Relaxed structures: LuAgMo2O8

Hydrostatic pressure was applied to LuAgMo2O8. The atoms and the lattice relaxed at each pressure.

LuAgMo2O8 (P-3m1), unstable to distortion according to a learned potential, relaxed in r2SCAN+SOC:
{"group": "P-3m1", "cell": {"a": 5.912, "c": 6.491}, "sites": [["Ag", "1a", 0, 0, 0], ["Lu", "1b", 0, 0, 0.5], ["Mo", "2d", "1/3", "2/3", 0.2024], ["O", "2d", "1/3", "2/3", 0.9388], ["O", "6i", 0.1678, 0.3356, 0.2904]]}

LuAgMo2O8 (P-3m1), at 5 GPa, relaxed in HSE06:
{"group": "P-3m1", "cell": {"a": 5.844, "c": 6.292}, "sites": [["Ag", "1a", 0, 0, 0], ["Lu", "1b", 0, 0, 0.5], ["Mo", "2d", "1/3", "2/3", 0.1943], ["O", "2d", "1/3", "2/3", 0.9246], ["O", "6i", 0.1685, 0.337, 0.2864]]}

LuAgMo2O8 (P-3m1), at 5 GPa, relaxed in PBEsol:
{"group": "P-3m1", "cell": {"a": 5.853, "c": 6.061}, "sites": [["Ag", "1a", 0, 0, 0], ["Lu", "1b", 0, 0, 0.5], ["Mo", "2d", "1/3", "2/3", 0.1851], ["O", "2d", "1/3", "2/3", 0.9023], ["O", "6i", 0.1674, 0.3347, 0.2809]]}

LuAgMo2O8 (P-3m1), at 5 GPa, relaxed in r2SCAN:
{"group": "P-3m1", "cell": {"a": 5.848, "c": 6.174}, "sites": [["Ag", "1a", 0, 0, 0], ["Lu", "1b", 0, 0, 0.5], ["Mo", "2d", "1/3", "2/3", 0.189], ["O", "2d", "1/3", "2/3", 0.9114], ["O", "6i", 0.1676, 0.3351, 0.2836]]}

LuAgMo2O8 (P-3m1), at 5 GPa, relaxed in r2SCAN+SOC:
{"group": "P-3m1", "cell": {"a": 5.847, "c": 6.171}, "sites": [["Ag", "1a", 0, 0, 0], ["Lu", "1b", 0, 0, 0.5], ["Mo", "2d", "1/3", "2/3", 0.1891], ["O", "2d", "1/3", "2/3", 0.9114], ["O", "6i", 0.1675, 0.3351, 0.2837]]}

LuAgMo2O8 (P-3m1), at 10 GPa, relaxed in HSE06:
{"group": "P-3m1", "cell": {"a": 5.798, "c": 6.034}, "sites": [["Ag", "1a", 0, 0, 0], ["Lu", "1b", 0, 0, 0.5], ["Mo", "2d", "1/3", "2/3", 0.1839], ["O", "2d", "1/3", "2/3", 0.9023], ["O", "6i", 0.1686, 0.3372, 0.2818]]}

LuAgMo2O8 (P-3m1), at 10 GPa, relaxed in PBEsol:
{"group": "P-3m1", "cell": {"a": 5.813, "c": 5.826}, "sites": [["Ag", "1a", 0, 0, 0], ["Lu", "1b", 0, 0, 0.5], ["Mo", "2d", "1/3", "2/3", 0.1753], ["O", "2d", "1/3", "2/3", 0.8807], ["O", "6i", 0.1677, 0.3354, 0.2773]]}

LuAgMo2O8 (P-3m1), at 10 GPa, relaxed in r2SCAN:
{"group": "P-3m1", "cell": {"a": 5.81, "c": 5.929}, "sites": [["Ag", "1a", 0, 0, 0], ["Lu", "1b", 0, 0, 0.5], ["Mo", "2d", "1/3", "2/3", 0.1796], ["O", "2d", "1/3", "2/3", 0.8902], ["O", "6i", 0.1679, 0.3358, 0.2799]]}

LuAgMo2O8 (P-3m1), at 10 GPa, relaxed in r2SCAN+SOC:
{"group": "P-3m1", "cell": {"a": 5.809, "c": 5.928}, "sites": [["Ag", "1a", 0, 0, 0], ["Lu", "1b", 0, 0, 0.5], ["Mo", "2d", "1/3", "2/3", 0.1797], ["O", "2d", "1/3", "2/3", 0.8903], ["O", "6i", 0.1678, 0.3357, 0.2801]]}

LuAgMo2O8 (P-3m1), at 15 GPa, relaxed in HSE06:
{"group": "P-3m1", "cell": {"a": 5.77, "c": 5.816}, "sites": [["Ag", "1a", 0, 0, 0], ["Lu", "1b", 0, 0, 0.5], ["Mo", "2d", "1/3", "2/3", 0.1755], ["O", "2d", "1/3", "2/3", 0.8831], ["O", "6i", 0.1691, 0.3381, 0.2789]]}

LuAgMo2O8 (P-3m1), at 15 GPa, relaxed in PBEsol:
{"group": "P-3m1", "cell": {"a": 5.786, "c": 5.626}, "sites": [["Ag", "1a", 0, 0, 0], ["Lu", "1b", 0, 0, 0.5], ["Mo", "2d", "1/3", "2/3", 0.167], ["O", "2d", "1/3", "2/3", 0.8614], ["O", "6i", 0.1684, 0.3367, 0.2751]]}

LuAgMo2O8 (P-3m1), at 15 GPa, relaxed in r2SCAN:
{"group": "P-3m1", "cell": {"a": 5.789, "c": 5.712}, "sites": [["Ag", "1a", 0, 0, 0], ["Lu", "1b", 0, 0, 0.5], ["Mo", "2d", "1/3", "2/3", 0.1715], ["O", "2d", "1/3", "2/3", 0.8708], ["O", "6i", 0.1686, 0.3371, 0.2775]]}

LuAgMo2O8 (P-3m1), at 15 GPa, relaxed in r2SCAN+SOC:
{"group": "P-3m1", "cell": {"a": 5.789, "c": 5.709}, "sites": [["Ag", "1a", 0, 0, 0], ["Lu", "1b", 0, 0, 0.5], ["Mo", "2d", "1/3", "2/3", 0.1717], ["O", "2d", "1/3", "2/3", 0.8709], ["O", "6i", 0.1685, 0.337, 0.2777]]}

LuAgMo2O8 (P-3m1), at 20 GPa, relaxed in HSE06:
{"group": "P-3m1", "cell": {"a": 5.755, "c": 5.618}, "sites": [["Ag", "1a", 0, 0, 0], ["Lu", "1b", 0, 0, 0.5], ["Mo", "2d", "1/3", "2/3", 0.1679], ["O", "2d", "1/3", "2/3", 0.865], ["O", "6i", 0.1698, 0.3395, 0.2768]]}

LuAgMo2O8 (P-3m1), at 20 GPa, relaxed in PBEsol:
{"group": "P-3m1", "cell": {"a": 5.766, "c": 5.452}, "sites": [["Ag", "1a", 0, 0, 0], ["Lu", "1b", 0, 0, 0.5], ["Mo", "2d", "1/3", "2/3", 0.1592], ["O", "2d", "1/3", "2/3", 0.8436], ["O", "6i", 0.1692, 0.3383, 0.2735]]}

LuAgMo2O8 (P-3m1), at 20 GPa, relaxed in r2SCAN:
{"group": "P-3m1", "cell": {"a": 5.778, "c": 5.516}, "sites": [["Ag", "1a", 0, 0, 0], ["Lu", "1b", 0, 0, 0.5], ["Mo", "2d", "1/3", "2/3", 0.164], ["O", "2d", "1/3", "2/3", 0.8524], ["O", "6i", 0.1694, 0.3388, 0.2758]]}

LuAgMo2O8 (P-3m1), at 20 GPa, relaxed in r2SCAN+SOC:
{"group": "P-3m1", "cell": {"a": 5.777, "c": 5.514}, "sites": [["Ag", "1a", 0, 0, 0], ["Lu", "1b", 0, 0, 0.5], ["Mo", "2d", "1/3", "2/3", 0.1642], ["O", "2d", "1/3", "2/3", 0.8525], ["O", "6i", 0.1694, 0.3388, 0.276]]}
